Computed properties of Ni3PdGa8 (Pm-3m)

This crystal was built from PdAl2 (Fm-3m) by replacing Al by In, then replacing 75% of the Pd by Ni in an ordered pattern, then replacing In by Ga.

How was it computed?
We optimised the atoms and lattice with plane-wave r2SCAN in our DFT code, keeping the symmetry. For comparison we relaxed it with PBEsol (our DFT code) and the machine-learned potential MACE-MPA-0.

Computing times, on virtual CPUs of a shared AMD EPYC server
Method | k-points | One run
r2SCAN (our DFT code) | 5×5×5 | 37 s on 1 CPU
PBEsol (our DFT code) | 5×5×5 | 18 s on 1 CPU
MS-PBEl (VASP) | 5×5×5 | not given
SCAN (VASP) | 5×5×5 | not given
MACE-MPA-0 | n/a | under 1 s on 1 CPU
PBEsol+DMFT (w2dynamics) | 8×8×8 | not given
One run is the wall time to compute the 12-atom cell from scratch, at fixed geometry with those k-points, plus any analysis of its bands, orbitals and charges, which differs between methods. DMFT's k-points and times are for primitive cells, which can have fewer atoms, and one run covers its bands and all the iterations of its loop.

The properties listed below are for a state with no moment on Ni. The density of states is a broadened average over interpolated bands, and can be 20% or more from the value at the Fermi level itself.

What does the calculation predict?
Property | Method and value
Formation energy (eV/atom) | r2SCAN gives −0.354, PBEsol gives −0.370, MACE-MPA-0 gives −0.350
Volume per atom (Å³) | r2SCAN gives 15.43, PBEsol gives 15.32, MACE-MPA-0 gives 16.13
Bulk modulus (GPa) | PBEsol gives 120, MACE-MPA-0 gives 90
Density of states within 0.4 eV of E_F (states/eV per atom) | r2SCAN gives 0.34, PBEsol gives 0.36

It has no band gap in r2SCAN, and the states at the Fermi level are mainly Ga p and Ni d. With 6×6×6 k-points in place of 5×5×5, r2SCAN gives a density of states within 0.4 eV of E_F of 0.39 states/eV per atom. Dynamical mean-field theory (PBEsol+DMFT in w2dynamics; U = 8.5 eV and J = 0.93 eV on Ni d) describes the paramagnet at 600 K. Such results depend on U and J. The paramagnet is a Fermi liquid. It has a mass enhancement of 1.1 and no large unscreened d moment.

What is known of its stability?
At 0 K, r2SCAN finds no imaginary vibration at the zone centre.

Where are the atoms?
data_Ni3PdGa8
_symmetry_space_group_name_H-M 'Pm-3m'
_symmetry_Int_Tables_number 221
_cell_length_a 5.7
_cell_length_b 5.7
_cell_length_c 5.7
_cell_angle_alpha 90
_cell_angle_beta 90
_cell_angle_gamma 90
loop_
_atom_site_label
_atom_site_fract_x
_atom_site_fract_y
_atom_site_fract_z
Ga1 0.2425 0.2425 0.2425
Ni1 0 0 0.5
Pd1 0.5 0.5 0.5